MnFeNi10 (C2/m)

MnFeNi10 was modelled from MnNi5 (Cmmm) by replacing 50% of the Mn by Co in an ordered pattern, then replacing Co by Fe.

Method
Structure relaxed by r2SCAN in a DFT program. Relaxed separately: the hybrid HSE06 and PBEsol.

Computing times, on virtual CPUs of a shared AMD EPYC server
Method | k-points | One run
r2SCAN | 6×6×6 | 1.7 min on 2 CPUs
PBEsol | 6×6×6 | 1.9 min on 1 CPU
r2SCAN+rVV10 | 6×6×6 | 76 s on 2 CPUs
HSEsol | 6×6×6 | 93 s on 16 CPUs
HSE06 | 6×6×6 | 1.6 min on 16 CPUs
One run is the wall time to compute the 12-atom cell from scratch, at fixed geometry with those k-points, plus any analysis of its bands, orbitals and charges, which differs between methods.

r2SCAN tends to overstate a metal's moments. The formation energy's elemental references include antiferromagnetic fcc Mn. HSE06 tends to make a metal's bands too wide and its moments too large, so a GGA is often nearer to measurement. The density of states is a broadened average over interpolated bands, and can be 20% or more from the value at the Fermi level itself. The spins were started parallel, and another order may lie lower.

Structure
The crystal is monoclinic (C2/m). Its primitive cell in fractional coordinates:
a, b, c = 4.979, 4.979, 5.533 Å; α, β, γ = 102.97°, 77.03°, 89.86°
Fe 0 0 0
Mn 0.5 0.5 0
Ni 0.5 0 0
Ni 0 0.5 0
Ni 0.1653 0.8347 0.3315
Ni 0.6681 0.3319 0.3346
Ni 0.3319 0.6681 0.6654
Ni 0.8347 0.1653 0.6685
Ni 0.3328 0.1639 0.6621
Ni 0.8361 0.6672 0.6621
Ni 0.6672 0.8361 0.3379
Ni 0.1639 0.3328 0.3379

Properties
Property | Method and value
Formation energy (eV/atom) | r2SCAN gives −0.112, HSE06 gives −0.201, PBEsol gives −0.057
Spin moment per atom (μB) | r2SCAN gives 1.14, HSE06 gives 1.28, PBEsol gives 0.99
Volume per atom (Å³) | r2SCAN gives 10.84, HSE06 gives 11.39, PBEsol gives 10.59
Bulk modulus (GPa) | PBEsol gives 222
Density of states within 0.4 eV of E_F (states/eV per atom) | r2SCAN gives 0.74, HSE06 gives 0.22, PBEsol gives 1.13

It has no band gap in r2SCAN, and the states at the Fermi level are mainly Ni d. It has none in HSEsol or HSE06 either.

Stability
At 0 K, r2SCAN finds no imaginary vibration at the zone centre.